Crystal record: Cd4TeS3 (Cm)

Cd4TeS3 was modelled from CdS (P63mc) by replacing 25% of the S by Te in an ordered pattern.

How was it computed?
Structure relaxed by PBEsol in the program VASP. Also run on that structure: the hybrid HSE06@PBE (GPAW). Relaxed separately: the machine-learned potential PET-OMAD-S.

Computing times, on virtual CPUs of a shared server
Method | k-points | One run
PBEsol (VASP) | 6×6×6 | not given
HSE06@PBE (GPAW) | 3×3×3 | 5 min on 2 CPUs
PET-OMAD-S | n/a | under 1 s on 1 CPU
One run is the wall time to compute the 8-atom cell from scratch, at fixed geometry with those k-points, plus any analysis of its bands, orbitals and charges, which differs between methods.

Spin-orbit coupling is left out of the properties listed below, though the crystal holds Te. The formation energy's elemental references include the S8 molecule. The thermal expansion is from quasi-harmonic theory to first order, for the perfect crystal. Against 85 measured crystals, PBEsol's mean coefficient was typically 8% off in insulators and 12% in metals, mostly too low, and one time in ten a quarter off or more. The phonons were computed in supercells, with k-meshes of their own.

Where are the atoms?
The crystal is monoclinic (Cm). Its primitive cell in fractional coordinates:
a, b, c = 4.25, 7.325, 8.125 Å; α, β, γ = 116.89°, 105.16°, 90°
Te 0.064 0.7355 0.128
S 0.5628 0.2269 0.1256
S 0.8183 0.1523 0.6365
S 0.3027 0.6333 0.6054
Cd 0.2636 0.9357 0.5271
Cd 0.7488 0.4091 0.4976
Cd 0.0018 0.3168 0.0036
Cd 0.4841 0.8364 0.9682

What does the calculation predict?
Method | Band gap (eV) | Formation energy (eV/atom) | Volume per atom (Å³) | Mean linear thermal expansion coefficient at 300 K (10⁻⁶/K)
PBEsol | 0.35 | −0.526 | 26.96 | 3.25
HSE06@PBE | 1.20 | n/a | n/a | n/a
PET-OMAD-S | n/a | −0.537 | 26.90 | n/a

In PBEsol the gap is direct in this ordered cell; the valence edge is mainly Te p; the conduction edge is mainly Cd s and S s.

What is known of its stability?
At 0 K, PBEsol finds no imaginary vibration at the zone centre. Its PBEsol energy of mixing from CdS and CdTe in the P63mc structure is +34 meV/atom.